Relaxed structures: Co2B

Films of Co2B with (101) faces were cut to different thicknesses. Each has the bulk's composition, and bare surfaces. The in-plane lattice was held at the bulk's, and all atoms relaxed.

The (101) surface of Co2B (I4/mcm), 4.8 Å film, spin-polarized, relaxed in PBE (GPAW):
9
Lattice="4.1052 -0.0011 0 -1.108 3.9528 0 0 0 16.7538" pbc="T T F"
Co 2.599 2.208 6.601
B 0.557 2.657 6.834
Co 0.637 0.577 7.021
Co 2.709 0.02 8.05
B 1.651 1.842 8.377
Co -0.389 2.37 8.703
Co 0.706 0.525 9.733
B 2.731 1.008 9.92
Co 1.748 2.854 10.152

The (101) surface of Co2B (I4/mcm), 6.5 Å film, spin-polarized, relaxed in PBE (GPAW):
12
Lattice="4.1052 -0.0011 0 -1.108 3.9528 0 0 0 18.3666" pbc="T T F"
Co 2.6 2.211 6.562
B 0.565 2.651 6.848
Co 0.626 0.557 7.017
Co 2.71 0.019 8.085
B 1.627 1.869 8.329
Co -0.421 2.354 8.658
Co 0.743 0.514 9.709
B 2.8 0.999 10.037
Co 1.717 2.848 10.281
Co -0.304 2.311 11.349
B 3.862 0.216 11.519
Co 1.827 0.656 11.804

The (101) surface of Co2B (I4/mcm), 8.1 Å film, spin-polarized, relaxed in PBE (GPAW):
15
Lattice="4.1052 -0.0011 0 -1.108 3.9528 0 0 0 19.9793" pbc="T T F"
Co 2.599 2.228 6.571
B 0.567 2.646 6.842
Co 0.636 0.566 7.021
Co 2.715 0.023 8.067
B 1.642 1.859 8.357
Co -0.403 2.35 8.656
Co 0.731 0.506 9.734
B 2.761 1.006 9.99
Co 1.719 2.869 10.245
Co -0.304 2.275 11.324
B 3.885 0.158 11.622
Co 1.827 0.697 11.912
Co 1.802 2.794 12.958
B -0.281 3.289 13.137
Co -0.124 1.181 13.408
